Sn2GeSeTe2 (P21/m)

The starting structure is that of Sn2GeTe3 (P-3m1), with 1/3 of the Te replaced by Se in one ordered arrangement.

Method
VASP relaxed the cell in PBE, with PBE PAW potentials (Ge_d, Se, Sn_d, Te), a 500 eV cutoff, Gaussian smearing of 0.02 eV. That geometry also served for the hybrid HSE06@PBE (GPAW). A copy was also relaxed with the machine-learned potential SevenNet-0.

Computing times, on virtual CPUs of a shared server
Method | k-points | One run
PBE (VASP) | 4×6×3 | not given
HSE06@PBE (GPAW) | 2×4×2 | 3.9 min on 4 CPUs
SevenNet-0 | n/a | under 1 s on 1 CPU
One run is the wall time to compute the 12-atom cell from scratch, at fixed geometry with those k-points, plus any analysis of its bands, orbitals and charges, which differs between methods.

The HSE06@PBE k-mesh misses a band edge, which was reached by a step of 0.26 eV along the PBE bands. Spin-orbit coupling is left out of the properties listed below, though the crystal holds Te.

Properties
Property | Method and value
Band gap (eV) | HSE06@PBE gives 0.38
Formation energy (eV/atom) | PBE gives −0.248, SevenNet-0 gives −0.281
Volume per atom (Å³) | PBE gives 29.49, SevenNet-0 gives 30.15

Stability
At 0 K, SevenNet-0 finds it unstable, with imaginary vibration at the zone centre (down to 45i cm⁻¹).

Structure
The crystal is monoclinic (P21/m). Its primitive cell in extended XYZ format, in Å:
12
Lattice="7.548 0 0.0296 0 4.3577 0 0.0423 0 10.7574" pbc="T T T"
Ge 2.149 1.089 5.445
Ge 5.442 3.268 5.342
Se 3.217 3.268 3.804
Se 4.373 1.089 6.983
Sn 3.196 3.268 8.734
Sn 4.394 1.089 2.053
Sn 6.98 1.089 8.922
Sn 0.611 3.268 1.865
Te 1.928 1.089 10.67
Te 6.9 1.089 3.831
Te 0.69 3.268 6.956
Te 5.662 3.268 0.117

Ge has 3 Se at 2.70 to 2.93 and 3 Te at 3.03 to 3.24 Å.